Relaxed structures: Cs2PdAgF6

In Cs2PdAgF6, every Ag atom was replaced by Cu or Au. Each began in the structure of Cs2PdAgF6, and the atoms and the lattice relaxed within its symmetry.

Cs2PdAgF6 (Fm-3m), unstable to distortion according to a learned potential, relaxed in PBE (Quantum ESPRESSO):
{"group": "Fm-3m", "cell": {"a": 8.991}, "sites": [["Ag", "4b", 0, 0, 0.5], ["Cs", "8c", 0.25, 0.25, 0.25], ["F", "24e", 0, 0, 0.2339], ["Pd", "4a", 0, 0, 0]]}

Cs2PdAgF6 (Fm-3m), unstable to distortion according to a learned potential, relaxed in LDA (SIESTA):
{"group": "Fm-3m", "cell": {"a": 8.596}, "sites": [["Ag", "4b", 0, 0, 0.5], ["Cs", "8c", 0.25, 0.25, 0.25], ["F", "24e", 0, 0, 0.2382], ["Pd", "4a", 0, 0, 0]]}

Cs2PdCuF6 (Fm-3m), unstable to distortion according to a learned potential, relaxed in LDA (SIESTA):
{"group": "Fm-3m", "cell": {"a": 8.322}, "sites": [["Cs", "8c", 0.25, 0.25, 0.25], ["Cu", "4b", 0, 0, 0.5], ["F", "24e", 0, 0, 0.255], ["Pd", "4a", 0, 0, 0]]}

Cs2PdAuF6 (Fm-3m), unstable to distortion according to a learned potential, relaxed in LDA (SIESTA):
{"group": "Fm-3m", "cell": {"a": 8.647}, "sites": [["Au", "4b", 0, 0, 0.5], ["Cs", "8c", 0.25, 0.25, 0.25], ["F", "24e", 0, 0, 0.2381], ["Pd", "4a", 0, 0, 0]]}
